Pb2MgH6 (I4/mmm)

This crystal was modelled from Pb2HgF6 (I4/mmm; itself made from Ba2ZnF6 by substitution) by replacing F by H, then replacing Hg by Mg.

The geometry is from PBEsol (our DFT code, 420 eV cutoff) under symmetry constraints. Values from the machine-learned potential PET-OMAD-S, r2SCAN (our DFT code) and LDA (VASP) follow a separate relaxation.

Computing times, on virtual CPUs of a shared Intel Xeon (Granite Rapids) server
Method | k-points | One run
PBEsol (our DFT code) | 9×9×9 | 31 s on 1 CPU
LDA (VASP) | 9×9×9 | not given
r2SCAN (our DFT code) | 9×9×9 | 32 s on 1 CPU
PET-OMAD-S | n/a | under 1 s on 1 CPU
One run is the wall time to compute the 9-atom cell from scratch, at fixed geometry with those k-points, plus any analysis of its bands, orbitals and charges, which differs between methods.

A machine-learned potential finds that this structure, once disturbed, distorts and gains at least 77 meV per atom. The density of states is a broadened average over interpolated bands, and can be 20% or more from the value at the Fermi level itself. PBEsol: This metal's phonons change too much with the k-mesh or smearing to give.

The crystal is tetragonal (I4/mmm). Its primitive cell in extended XYZ format, in Å:
9
Lattice="-2.0687 2.0687 6.2202 2.0687 -2.0687 6.2202 2.0687 2.0687 -6.2202" pbc="T T T"
H 0 0 8.105
H 0 0 4.336
H 0 2.069 0
H 2.069 0 3.11
H 0 2.069 3.11
H 2.069 0 0
Mg 0 0 6.22
Pb 0 0 10.321
Pb 0 0 2.12

At 0 K, PBEsol finds it unstable, with imaginary vibration at the zone centre (down to 643i cm⁻¹). In PBEsol it is unstable against its elements.

Property | Method and value
Formation energy (eV/atom) | PBEsol gives 0.276, PET-OMAD-S gives 0.284, r2SCAN gives 0.292
Volume per atom (Å³) | PBEsol gives 11.83, PET-OMAD-S gives 11.62, r2SCAN gives 12.25, LDA gives 11.44
Density of states at E_F (states/eV per atom) | PBEsol gives 0.07, r2SCAN gives 0.06, LDA gives 0.09

It has no band gap in PBEsol, and the states at the Fermi level are mainly Pb p and H s. Local-orbital rev-vdW-DF2 in the program CP2K disagrees on the formation energy, giving 0.440 eV/atom.